Relaxed structures: Ga4SeS3

In Ga4SeS3, one Ga atom in 16 (site 2 of 4) was replaced by Zn or Hg. All runs used one cell of 32 atoms, in which the atoms and the lattice relaxed.

Ga4SeS3 (P1), relaxed in PBE+D3(BJ) (GPAW):
32
Lattice="-7.8509 5.493 0.0408 -7.0338 -1.8303 -6.2442 -0.8162 -7.3233 6.2851" pbc="T T T"
S -9.474 0 -5.495
S -5.043 -1.83 -3.856
S -12.894 0.001 -3.815
Ga -8.673 -3.661 -3.264
Ga -8.673 0 -3.264
Ga -6.241 -3.661 -2.964
Ga -6.241 0.001 -2.964
S -9.876 -1.83 -2.357
S -9.877 1.831 -2.357
Se -5.297 -3.661 -0.689
Se -5.297 0.001 -0.689
Se -13.148 -1.83 -0.648
Ga -1.237 0 -0.161
Ga -9.087 -5.492 -0.12
Ga -9.087 -1.83 -0.12
Ga -9.088 1.831 -0.12
Ga -6.662 -5.492 0.217
Ga -6.662 -1.83 0.217
Ga -6.663 1.831 0.217
Ga -14.513 -3.661 0.257
S -2.44 -1.831 0.749
S -10.29 -3.661 0.79
S -10.29 0 0.79
S -5.86 -5.492 2.429
S -5.86 -1.83 2.429
Ga -9.489 -3.661 3.021
Ga -9.49 0 3.021
Ga -7.057 -3.661 3.321
Ga -7.058 0.001 3.321
S -2.842 -3.662 3.887
S -10.693 -1.83 3.928
Se -6.114 -3.661 5.596

Zn substituting for Ga (site 2 of 4) in Ga4SeS3 (P1), 1 in 16, relaxed in PBE+D3(BJ) (GPAW):
32
Lattice="-7.6934 5.5049 0.0673 -6.8868 -1.8558 -6.255 -0.8306 -7.353 6.3102" pbc="T T T"
S -9.295 -0.022 -5.503
S -4.922 -1.851 -3.825
S -12.629 -0.015 -3.807
Ga -8.527 -3.698 -3.264
Ga -8.527 -0.013 -3.262
Ga -6.092 -3.673 -2.959
Ga -6.091 -0.031 -2.954
S -9.717 -1.855 -2.348
S -9.71 1.827 -2.341
Se -5.193 -3.688 -0.664
Se -5.187 -0.014 -0.661
Se -12.886 -1.851 -0.637
Ga -1.136 -0.003 -0.152
Ga -8.949 -5.534 -0.101
Ga -8.953 -1.854 -0.104
Ga -8.942 1.827 -0.094
Ga -6.523 -5.549 0.223
Ga -6.534 -1.85 0.238
Ga -6.516 1.844 0.231
Zn -14.145 -3.699 0.331
S -10.14 -3.693 0.81
S -2.414 -1.833 0.753
S -10.135 -0.014 0.816
S -5.758 -5.542 2.445
S -5.754 -1.85 2.454
Ga -9.353 -3.686 3.05
Ga -9.346 -0.015 3.055
Ga -6.919 -3.697 3.36
Ga -6.912 0.001 3.364
S -2.835 -3.677 3.909
S -10.522 -1.85 3.979
Se -6.011 -3.705 5.618

Hg substituting for Ga (site 2 of 4) in Ga4SeS3 (P1), 1 in 16, relaxed in PBE+D3(BJ) (GPAW):
32
Lattice="-7.7314 5.5155 0.0601 -6.9306 -1.8652 -6.2897 -0.8312 -7.371 6.3347" pbc="T T T"
S -9.413 0.019 -5.506
S -12.716 -0.001 -3.857
S -4.873 -1.859 -3.748
Ga -8.553 -3.698 -3.287
Ga -8.551 -0.028 -3.279
Ga -6.106 -3.663 -2.973
Ga -6.104 -0.056 -2.97
S -9.747 -1.864 -2.356
S -9.733 1.823 -2.353
Se -5.247 -3.707 -0.661
Se -12.838 -1.796 -0.705
Se -5.255 -0.013 -0.654
Ga -1.427 -0.006 -0.185
Ga -8.969 -5.57 -0.112
Ga -8.982 -1.865 -0.104
Ga -8.969 1.848 -0.103
Ga -6.535 -5.607 0.2
Hg -14.456 -3.71 0.249
Ga -6.569 -1.865 0.24
Ga -6.535 1.89 0.212
S -10.147 -3.719 0.815
S -2.501 -1.882 0.783
S -10.136 -0.007 0.825
S -5.8 -5.58 2.427
S -5.793 -1.86 2.454
Ga -9.376 -3.704 3.066
Ga -9.359 -0.017 3.075
Ga -6.93 -3.724 3.372
Ga -6.914 0.009 3.382
S -2.807 -3.681 3.93
S -10.618 -1.857 3.923
Se -5.933 -3.783 5.58
